Crystal record: IrNi6Ag5 (Immm)

IrNi6Ag5 was modelled from CoPt6Cu5 (Immm) by replacing Pt by Ni, then replacing Co by Ir, then replacing Cu by Ag.

Structure relaxed by PBEsol in our DFT code. Also run on that structure: optPBE-vdW (VASP). Relaxed separately: the machine-learned potential PET-OMat-S and r2SCAN (our DFT code).

Computing times, on virtual CPUs of a shared AMD EPYC server
Method | k-points | One run
PBEsol (our DFT code) | 9×9×9 | 2.4 min on 8 CPUs
optPBE-vdW (VASP) | 9×9×9 | not given
r2SCAN (our DFT code) | 9×9×9 | 2.2 min on 8 CPUs
PET-OMat-S | n/a | under 1 s on 1 CPU
PBEsol+DMFT (w2dynamics) | 10×10×10 | not given
One run is the wall time to compute the 12-atom cell from scratch, at fixed geometry with those k-points, plus any analysis of its bands, orbitals and charges, which differs between methods. DMFT's k-points and times are for primitive cells, which can have fewer atoms, and one run covers its bands and all the iterations of its loop.

optPBE-vdW is a nonlocal van der Waals functional whose exchange was fitted to molecular dimers. The density of states is a broadened average over interpolated bands, and can be 20% or more from the value at the Fermi level itself. Bulk IrNi6Ag5 was computed with parallel spins. At its relaxed geometry under PBEsol, one antiparallel start ends within 15 meV per magnetic atom, so the true order is left open.

data_IrNi6Ag5
_symmetry_space_group_name_H-M 'Immm'
_symmetry_Int_Tables_number 71
_cell_length_a 3.853
_cell_length_b 7.181
_cell_length_c 11.524
_cell_angle_alpha 90
_cell_angle_beta 90
_cell_angle_gamma 90
loop_
_atom_site_label
_atom_site_fract_x
_atom_site_fract_y
_atom_site_fract_z
Ir1 0 0 0
Ag1 0 0.5 0
Ag2 0 0 0.3368
Ag3 0.5 0 0.1722
Ni1 0.5 0.2329 0
Ni2 0 0.2415 0.1601

At 0 K, PET-OMat-S finds no imaginary vibration in a supercell of 24 atoms. In PBEsol it is unstable against its elements.

Formation energy (eV/atom): PBEsol gives 0.266, PET-OMat-S gives 0.259
Spin moment per atom (μB): PBEsol gives 0.22, r2SCAN gives 0.36, optPBE-vdW gives 0.16
Volume per atom (Å³): PBEsol gives 13.28, PET-OMat-S gives 13.91
Bulk modulus (GPa): PET-OMat-S gives 141
Density of states within 0.4 eV of E_F (states/eV per atom): PBEsol gives 1.28, r2SCAN gives 0.92, optPBE-vdW gives 1.29

It has no band gap in PBEsol, and the states at the Fermi level are mainly Ni d. Dynamical mean-field theory (PBEsol+DMFT in w2dynamics; U = 8.5 eV and J = 0.93 eV on Ni d) describes the paramagnet at 600 K. Such results depend on U and J. The paramagnet is a Fermi liquid. It has a mass enhancement of 2.3 and no large unscreened d moment.